Relaxed structures: Sn3Ge3STe5

One point defect at a time was put into Sn3Ge3STe5: Ge vacancy (next to 2 S and 4 Te); Sn vacancy (next to 6 Te); S interstitial. The perfect cell has 24 atoms. Its lattice was held, and the atoms relaxed.

Sn3Ge3STe5 (P1), relaxed in PBEsol:
24
Lattice="0 8.4917 0 2.467 4.2459 -7.0649 -11.0666 -2.1229 0.0098" pbc="T T T"
Sn 2.261 4.238 -7.056
Sn 2.261 8.484 -7.056
Sn -0.992 6.355 -6.831
Sn -0.992 10.601 -6.831
Te -3.737 6.376 -5.578
Te -3.737 10.622 -5.578
Te -7.338 4.237 -5.514
Te -7.338 8.483 -5.514
S 0.114 4.182 -5.434
S 0.114 8.428 -5.434
Ge 1.193 2.19 -3.618
Ge -2.522 4.258 -3.597
Ge 1.193 6.436 -3.618
Ge -2.522 8.503 -3.597
Sn -6.124 2.111 -3.491
Sn -6.124 6.356 -3.491
Te -1.246 2.127 -2.197
Te -1.246 6.373 -2.197
Te -8.733 2.125 -2.026
Te -8.733 6.371 -2.026
Te -4.728 4.216 -1.871
Te -4.728 8.462 -1.871
Ge -7.445 0.044 0.007
Ge -7.445 4.29 0.007

A neutral Ge vacancy (next to 2 S and 4 Te) in Sn3Ge3STe5 (P1), 24-atom cell, relaxed in PBEsol:
23
Lattice="0 8.4917 0 2.467 4.2459 -7.0649 -11.0666 -2.1229 0.0098" pbc="T T T"
Sn 2.216 4.237 -7.048
Ge -4.892 8.588 -7.008
Sn -0.956 10.616 -6.968
Sn -0.975 6.38 -6.813
S 0.097 8.551 -5.573
S 0.081 4.125 -5.503
Te -7.377 4.243 -5.505
Te -3.668 6.371 -5.457
Te -7.305 8.48 -5.494
Te -3.666 10.593 -5.492
Ge -2.63 8.446 -3.667
Sn -6.134 2.133 -3.556
Ge -9.787 0.054 -3.518
Ge -2.539 4.334 -3.507
Sn -6.163 6.363 -3.499
Te -1.194 2.116 -2.11
Te -1.165 6.373 -2.137
Te -8.652 2.067 -1.94
Te -4.792 4.211 -1.853
Te -8.687 6.368 -1.924
Te -4.784 8.501 -1.894
Ge -7.652 -0.039 -0.265
Sn -0.238 4.263 -0.057

A neutral Sn vacancy (next to 6 Te) in Sn3Ge3STe5 (P1), 24-atom cell, relaxed in PBEsol:
23
Lattice="0 8.4917 0 2.467 4.2459 -7.0649 -11.0666 -2.1229 0.0098" pbc="T T T"
Sn 2.248 4.254 -7.005
Ge -4.949 8.57 -6.963
Sn -1.005 6.376 -6.871
Te -3.712 6.343 -5.51
Te -3.757 10.599 -5.457
Te -7.246 4.172 -5.442
S 0.154 4.415 -5.382
S 0.112 8.219 -5.376
Te -7.319 8.517 -5.42
Ge 1.038 6.428 -3.965
Ge -2.558 8.511 -3.687
Ge -2.571 4.289 -3.53
Sn -6.128 6.356 -3.485
Ge -9.778 0.073 -3.445
Te -1.187 6.349 -2.151
Te -1.247 2.11 -2.098
Te -8.676 6.361 -1.954
Te -8.617 2.078 -1.944
Te -4.814 4.183 -1.88
Te -4.775 8.508 -1.925
Ge -7.559 0.065 -0.223
Sn -10.996 2.11 -0.063
Sn -3.73 6.365 -0.07

A neutral S interstitial in Sn3Ge3STe5 (P1), 24-atom cell, relaxed in PBEsol:
25
Lattice="0 8.4917 0 2.467 4.2459 -7.0649 -11.0666 -2.1229 0.0098" pbc="T T T"
Te -7.306 4.209 -5.51
S -0.997 4.19 -5.478
Te -3.715 6.373 -5.514
Te -7.359 8.455 -5.511
Te -3.668 10.536 -5.486
S 0.149 8.227 -5.349
S 0.94 4.399 -4.836
Ge 1.205 6.686 -3.722
Ge -2.519 8.49 -3.691
Sn -6.183 2.067 -3.591
Ge -2.651 4.288 -3.62
Sn -6.118 6.403 -3.622
Ge -9.682 0.112 -3.498
Te -1.195 2.134 -2.243
Te -1.187 6.299 -2.248
Te -4.702 8.408 -1.881
Te -8.599 2.04 -1.8
Te -5.021 4.209 -1.795
Te -8.549 6.416 -1.79
Sn -0.047 8.506 -0.211
Ge -7.472 0.061 -0.095
Sn -0.234 4.214 -0.05
Sn -3.575 2.225 -0.001
Ge -7.367 4.326 -0.022
Sn -3.589 6.223 -0.007
